Relaxed structures: SnZnO2

In SnZnO2, every Zn atom was replaced by Mg, Cu or Cd. Each began in the structure of SnZnO2, and the atoms and the lattice relaxed within its symmetry.

SnCdO2 (P4mm), unstable to distortion according to a learned potential, relaxed in PBE+D3(BJ) (Quantum ESPRESSO):
{"group": "P4mm", "cell": {"a": 3.95, "c": 4.276}, "sites": [["Cd", "1b", 0.5, 0.5, 0.7574], ["O", "2c", 0, 0.5, 0.0043], ["Sn", "1a", 0, 0, 0.2341]]}
